Crystal record: Zn3Cd3S4Se2 (P1)

Zn3Cd3S4Se2 was built from Hg3S2Se (Cc) by making a 1 + 1 superlattice of Hg and Cd (001) planes ({111} on the underlying cubic axes), then replacing Hg by Zn.

Method
We optimised the atoms and lattice with plane-wave HSE06 in VASP. For comparison we relaxed it with r2SCAN (VASP).

Computing times, on virtual CPUs of a shared Intel Xeon server
Method | k-points | One run
HSE06 (VASP) | 2×2×2 | 5.6 min on 6 CPUs
r2SCAN (VASP) | 4×4×4 | 3.9 min on 8 CPUs
mBJ (VASP) | 4×4×4 | 7.9 min on 2 CPUs
mTASK (VASP) | 4×4×4 | 30 min on 4 CPUs
sX-LDA (VASP) | 2×3×2 | 6.8 min on 8 CPUs
One run is the wall time to compute the 12-atom cell from scratch, at fixed geometry with those k-points, plus any analysis of its bands, orbitals and charges, which differs between methods. Semilocal runs correct the energies, forces and stresses of HSE06 (VASP) for a coarse k-mesh, and a single run's time leaves them out.

The formation energy's elemental references include the S8 molecule. The HSE06 k-mesh is coarse, which can put its gap about 0.1 eV off.

Structure
data_Zn3Cd3S4Se2
_symmetry_space_group_name_H-M 'P1'
_symmetry_Int_Tables_number 1
_cell_length_a 7.013
_cell_length_b 7.013
_cell_length_c 7.071
_cell_angle_alpha 70.73
_cell_angle_beta 80.49
_cell_angle_gamma 60.02
loop_
_atom_site_label
_atom_site_fract_x
_atom_site_fract_y
_atom_site_fract_z
S1 0.504 0.3698 0.6135
S2 0.4944 0.8627 0.15
S3 0.8343 0.191 0.1498
S4 0.166 0.0385 0.613
Se1 0.1702 0.5251 0.1468
Se2 0.8311 0.7053 0.614
Cd1 0.1654 0.92 0.9945
Zn1 0.834 0.0849 0.5008
Zn2 0.4878 0.7431 0.5014
Cd2 0.5118 0.2329 0.9957
Cd3 0.8214 0.5752 0.0078
Zn3 0.1795 0.3942 0.5125

Stability
At 0 K, the machine-learned potential PET-OMat-S finds no imaginary vibration at the zone centre.

Properties
Property | HSE06 | r2SCAN
Band gap (eV) | 2.17 | 1.59
Formation energy (eV/atom) | −0.800 | −0.822
Volume per atom (Å³) | 23.70 | 23.45

In HSE06 the gap is direct; the valence edge is mainly S p and Se p; the conduction edge is mainly Zn s, S s and Cd s. mTASK in the program VASP disagrees on the band gap, giving 2.85 eV. PBEsol+D3(BJ) in the program VASP disagrees on the band gap, giving 0.96 eV.